Computed properties of ZrSi5C2Ge4 (Cm)

This crystal was derived from SnSi5C2Ge4 (Cm; itself made from SiGe by substitution) by replacing Sn by Zr.

Method
r2SCAN: meta-GGA DFT (VASP), gave the structure
PBE: plane-wave DFT (GPAW), relaxed for itself
PET-OMat-S: machine-learned potential, relaxed for itself

Computing times, on virtual CPUs of a shared server
Method | k-points | One run
r2SCAN (VASP) | 8×4×8 | not given
r2SCAN (GPAW) | 8×4×8 | 12 min on 8 CPUs
PBE (GPAW) | 8×4×8 | 3.2 min on 8 CPUs
rSCAN (GPAW) | 8×4×8 | 18 min on 8 CPUs
PET-OMat-S | n/a | under 1 s on 1 CPU
One run is the wall time to compute the 12-atom cell from scratch, at fixed geometry with those k-points, plus any analysis of its bands, orbitals and charges, which differs between methods.

The density of states is a broadened average over interpolated bands, and can be 20% or more from the value at the Fermi level itself. The orbitals' densities at the program's own Fermi level add up to more than the r2SCAN density of states. Two such values in three are over 10% too low, and some by half. The formation energy's elemental references include diamond-cubic C.

Structure
The crystal is monoclinic (Cm). Its primitive cell in extended XYZ format, in Å:
12
Lattice="0 3.7328 0 -1.7625 0 7.2454 8.0904 -1.8664 -0.0562" pbc="T T T"
C 3.72 1.866 0.853
C 5.062 0 6.85
Si 5.995 1.866 7.148
Si -0.767 0 3.627
Si 2.371 1.866 2.19
Si 1.241 1.866 6.336
Si 4.403 0 5.076
Ge 0.912 0 2.004
Ge -0.133 0 5.868
Ge 3.006 1.866 4.612
Ge 5.93 0 3.253
Zr 4.905 0 0.752

Properties
Formation energy (eV/atom): r2SCAN gives 0.097, PBE gives 0.143, PET-OMat-S gives 0.134
Volume per atom (Å³): r2SCAN gives 18.20, PBE gives 18.63, PET-OMat-S gives 18.57
Bulk modulus (GPa): PET-OMat-S gives 88
Density of states within 0.4 eV of E_F (states/eV per atom): r2SCAN gives 0.07, PBE gives 0.12

It has no band gap in r2SCAN, and the states at the Fermi level are mainly Ge p and Si p. The tight-binding model GFN1-xTB has no result, as it failed a test of convergence.

Stability
At 0 K, PET-OMat-S finds it unstable, with imaginary vibration in a supercell of 24 atoms (down to 41i cm⁻¹). In r2SCAN it is unstable against its elements.